Relaxed structures: MgZnO2

Biaxial strain was applied to MgZnO2 in the (100) plane. Positive strain is tensile. Indices refer to the conventional cell of the ordered crystal (Pmma). On the hexagonal axes of the simpler crystal in which Mg and Zn aren't told apart, (100) is of the type {0001}. The atoms and the rest of the lattice relaxed, so that the only stress is the imposed one.

MgZnO2 (Pmma), -2% biaxial strain in the (100) plane, relaxed in PBE+D3(BJ) (VASP):
{"group": "Pmma", "cell": {"a": 4.399, "b": 3.42, "c": 5.886}, "sites": [["Mg", "2f", 0.25, 0.5, 0.6708], ["O", "2e", 0.25, 0, 0.8308], ["O", "2f", 0.25, 0.5, 0.337], ["Zn", "2e", 0.25, 0, 0.1659]]}

MgZnO2 (Pmma), -1% biaxial strain in the (100) plane, relaxed in PBE+D3(BJ) (VASP):
{"group": "Pmma", "cell": {"a": 4.357, "b": 3.455, "c": 5.946}, "sites": [["Mg", "2f", 0.25, 0.5, 0.6707], ["O", "2e", 0.25, 0, 0.8308], ["O", "2f", 0.25, 0.5, 0.337], ["Zn", "2e", 0.25, 0, 0.166]]}

MgZnO2 (Pmma), +1% biaxial strain in the (100) plane, relaxed in PBE+D3(BJ) (VASP):
{"group": "Pmma", "cell": {"a": 4.278, "b": 3.525, "c": 6.066}, "sites": [["Mg", "2f", 0.25, 0.5, 0.6704], ["O", "2e", 0.25, 0, 0.8306], ["O", "2f", 0.25, 0.5, 0.3371], ["Zn", "2e", 0.25, 0, 0.1664]]}

MgZnO2 (Pmma), +2% biaxial strain in the (100) plane, relaxed in PBE+D3(BJ) (VASP):
{"group": "Pmma", "cell": {"a": 4.242, "b": 3.559, "c": 6.126}, "sites": [["Mg", "2f", 0.25, 0.5, 0.6702], ["O", "2e", 0.25, 0, 0.8304], ["O", "2f", 0.25, 0.5, 0.3371], ["Zn", "2e", 0.25, 0, 0.1666]]}

MgZnO2 (Pmma), +2% biaxial strain in the (100) plane, other dimensions held, relaxed in PBE+D3(BJ) (VASP):
{"group": "Pmma", "cell": {"a": 4.317, "b": 3.559, "c": 6.126}, "sites": [["Mg", "2f", 0.25, 0.5, 0.6704], ["O", "2e", 0.25, 0, 0.8308], ["O", "2f", 0.25, 0.5, 0.3368], ["Zn", "2e", 0.25, 0, 0.1661]]}
